Computed properties of La3Y2LuO9 (P3m1)

The starting structure is that of La2O3 (P321), with 1/3 of the La replaced by Y and 1/6 of the La replaced by Lu in one ordered arrangement.

How was it computed?
Structure relaxed by HSE06 in our DFT code. Relaxed separately: the machine-learned potential MACE-MPA-0+D3(BJ) and PBEsol (our DFT code).

Computing times, on virtual CPUs of a shared AMD EPYC server
Method | k-points | One run
HSE06 (our DFT code) | 5×5×3 | 89 s on 4 CPUs
PBEsol (our DFT code) | 5×5×3 | 64 s on 2 CPUs
r2SCAN (our DFT code) | 5×5×3 | 1.7 min on 1 CPU
r2SCAN+D3(BJ)-ATM (our DFT code) | 5×5×3 | 40 s on 1 CPU
TASK (VASP) | 5×5×3 | not given
DD-RSH-CAM (our DFT code) | 3×3×2 | 3.3 min on 1 CPU
MACE-MPA-0+D3(BJ) | n/a | under 1 s on 1 CPU
One run is the wall time to compute the 15-atom cell from scratch, at fixed geometry with those k-points, plus any analysis of its bands, orbitals and charges, which differs between methods. One run of DD-RSH-CAM (our DFT code) leaves out the run for its permittivity.

Where are the atoms?
data_La3Y2LuO9
_symmetry_space_group_name_H-M 'P3m1'
_symmetry_Int_Tables_number 156
_cell_length_a 6.105
_cell_length_b 6.105
_cell_length_c 9.428
_cell_angle_alpha 90
_cell_angle_beta 90
_cell_angle_gamma 120
loop_
_atom_site_label
_atom_site_fract_x
_atom_site_fract_y
_atom_site_fract_z
O1 0.1712 0.3424 0.9935
O2 0.1655 0.331 0.3465
O3 0.1728 0.3455 0.6598
Y1 0 0 0.5016
Y2 0.3333 0.6667 0.8279
La1 0 0 0.1694
La2 0.3333 0.6667 0.1704
La3 0 0 0.8271
Lu1 0.3333 0.6667 0.5043

La has 6 O at 2.39 to 2.46 Å; Y has 6 O at 2.28 to 2.36 Å; Lu has 6 O at 2.24 to 2.32 Å.

What is known of its stability?
At 0 K, PBEsol finds no imaginary vibration at the zone centre.

What does the calculation predict?
Property | Method and value
Formation energy (eV/atom) | HSE06 gives −3.359, MACE-MPA-0+D3(BJ) gives −3.437, PBEsol gives −3.286
Bulk modulus (GPa) | MACE-MPA-0+D3(BJ) gives 96, PBEsol gives 106
Shear modulus (GPa) | MACE-MPA-0+D3(BJ) gives 31, PBEsol gives 38